Computed properties of CuZnO2 (P3m1)

This crystal was modelled from CdZnO2 (P3m1; itself made from ZnO by substitution) by replacing Cd by Hg, then replacing Hg by Cu.

We optimised the atoms and lattice with plane-wave PBEsol, keeping the symmetry. For comparison we relaxed it with the machine-learned potential MACE-MPA-0 and r2SCAN.

Computing times, on virtual CPUs of a shared Intel Xeon (Granite Rapids) server
Method | k-points | One run
PBEsol | 12×12×2 | 2.2 min on 1 CPU
r2SCAN | 12×12×2 | 69 s on 1 CPU
MACE-MPA-0 | n/a | under 1 s on 1 CPU
One run is the wall time to compute the 12-atom cell from scratch, at fixed geometry with those k-points, plus any analysis of its bands, orbitals and charges, which differs between methods.

The density of states is a broadened average over interpolated bands, and can be 20% or more from the value at the Fermi level itself.

Trigonal, P3m1 (No. 156), with a = 3.179 Å, c = 15.688 Å
O 1b (1/3, 2/3, 0.2928), 1a (0, 0, 0.1291), 1b (1/3, 2/3, 0.6261), 1a (0, 0, 0.4580), 1b (1/3, 2/3, 0.9605), 1a (0, 0, 0.7931)
Zn 1a (0, 0, 0.0026), 1b (1/3, 2/3, 0.4999), 1b (1/3, 2/3, 0.8337)
Cu 1b (1/3, 2/3, 0.1676), 1a (0, 0, 0.3318), 1a (0, 0, 0.6654)

Property | PBEsol | MACE-MPA-0 | r2SCAN
Formation energy (eV/atom) | −0.921 | −1.041 | −1.042
Volume per atom (Å³) | 11.44 | 12.06 | 11.52
Bulk modulus (GPa) | 149 | 127 | n/a
Density of states within 0.4 eV of E_F (states/eV per atom) | 0.65 | n/a | 0.64
Shear modulus (GPa) | 27 | 24 | n/a
Highest phonon at Γ (cm⁻¹) | 507 | 472 | n/a

It has no band gap in PBEsol, and the states at the Fermi level are mainly Cu d and O p.

At 0 K, PBEsol finds no imaginary vibration at the zone centre.